Relaxed structures: Sc3Al2N5

One point defect at a time was put into Sc3Al2N5: Al vacancy; Sc vacancy (site 2 of 2); Al-on-Sc antisite (site 2 of 2). The perfect cell has 40 atoms. Its lattice was held, and the atoms relaxed.

Sc3Al2N5 (R-3m), relaxed in PBE (Quantum ESPRESSO):
{"group": "R-3m", "cell": {"a": 3.085, "c": 37.448}, "sites": [["Al", "6c", 0, 0, 0.1009], ["N", "3a", 0, 0, 0], ["N", "6c", 0, 0, 0.202], ["N", "6c", 0, 0, 0.4039], ["Sc", "3b", 0, 0, 0.5], ["Sc", "6c", 0, 0, 0.298]]}

A neutral Al vacancy in Sc3Al2N5 (R-3m), 40-atom cell, spin-polarized, relaxed in PBE (Quantum ESPRESSO):
{"group": "R3m", "cell": {"a": 6.169, "c": 37.448}, "sites": [["Al", "3a", 0, 0, 0.8979], ["Al", "9b", 0.0004, 0.5002, 0.1009], ["Al", "9b", 0.0038, 0.5019, 0.8989], ["N", "3a", 0, 0, 0.0004], ["N", "3a", 0, 0, 0.2016], ["N", "3a", 0, 0, 0.404], ["N", "3a", 0, 0, 0.5961], ["N", "3a", 0, 0, 0.7979], ["N", "9b", 0.0011, 0.5005, 0.9997], ["N", "9b", 0.0196, 0.5098, 0.4026], ["N", "9b", 0.1674, 0.3347, 0.9294], ["N", "9b", 0.1683, 0.3365, 0.5357], ["N", "9b", 0.1769, 0.3538, 0.1327], ["Sc", "3a", 0, 0, 0.2991], ["Sc", "3a", 0, 0, 0.5025], ["Sc", "3a", 0, 0, 0.7003], ["Sc", "9b", 0.0056, 0.5028, 0.7043], ["Sc", "9b", 0.1673, 0.3346, 0.6314], ["Sc", "9b", 0.1694, 0.3388, 0.8308]]}

A neutral Sc vacancy (site 2 of 2) in Sc3Al2N5 (R-3m), 40-atom cell, spin-polarized, relaxed in PBE (Quantum ESPRESSO):
{"group": "R3m", "cell": {"a": 6.169, "c": 37.448}, "sites": [["Al", "3a", 0, 0, 0.1005], ["Al", "3a", 0, 0, 0.898], ["Al", "9b", 0.0031, 0.5016, 0.1011], ["Al", "9b", 0.0115, 0.5058, 0.9009], ["N", "3a", 0, 0, 0.2017], ["N", "3a", 0, 0, 0.4039], ["N", "3a", 0, 0, 0.5961], ["N", "3a", 0, 0, 0.7979], ["N", "3a", 0, 0, 0.9995], ["N", "9b", 0.0095, 0.5047, 0.5941], ["N", "9b", 0.1671, 0.3342, 0.5345], ["N", "9b", 0.1672, 0.3343, 0.1314], ["N", "9b", 0.1682, 0.3364, 0.7379], ["N", "9b", 0.1741, 0.3481, 0.3353], ["Sc", "3a", 0, 0, 0.5014], ["Sc", "3a", 0, 0, 0.7032], ["Sc", "9b", 0.0009, 0.5004, 0.2979], ["Sc", "9b", 0.1667, 0.3335, 0.8334], ["Sc", "9b", 0.1689, 0.3378, 0.0335]]}

A neutral Al-on-Sc antisite (site 2 of 2) in Sc3Al2N5 (R-3m), 40-atom cell, relaxed in PBE (Quantum ESPRESSO):
{"group": "R3m", "cell": {"a": 6.169, "c": 37.448}, "sites": [["Al", "3a", 0, 0, 0.1006], ["Al", "3a", 0, 0, 0.2998], ["Al", "3a", 0, 0, 0.8983], ["Al", "9b", 0.0001, 0.5001, 0.1007], ["Al", "9b", 0.0054, 0.5027, 0.8999], ["N", "3a", 0, 0, 0.2018], ["N", "3a", 0, 0, 0.4038], ["N", "3a", 0, 0, 0.5963], ["N", "3a", 0, 0, 0.7979], ["N", "3a", 0, 0, 0.9998], ["N", "9b", 0.001, 0.5005, 0.4035], ["N", "9b", 0.0074, 0.5037, 0.999], ["N", "9b", 0.1669, 0.3339, 0.1314], ["N", "9b", 0.1679, 0.3358, 0.5359], ["N", "9b", 0.1734, 0.3468, 0.9305], ["Sc", "3a", 0, 0, 0.5007], ["Sc", "3a", 0, 0, 0.7011], ["Sc", "9b", 0.1668, 0.3336, 0.631], ["Sc", "9b", 0.1669, 0.3339, 0.8332], ["Sc", "9b", 0.167, 0.3339, 0.0348]]}
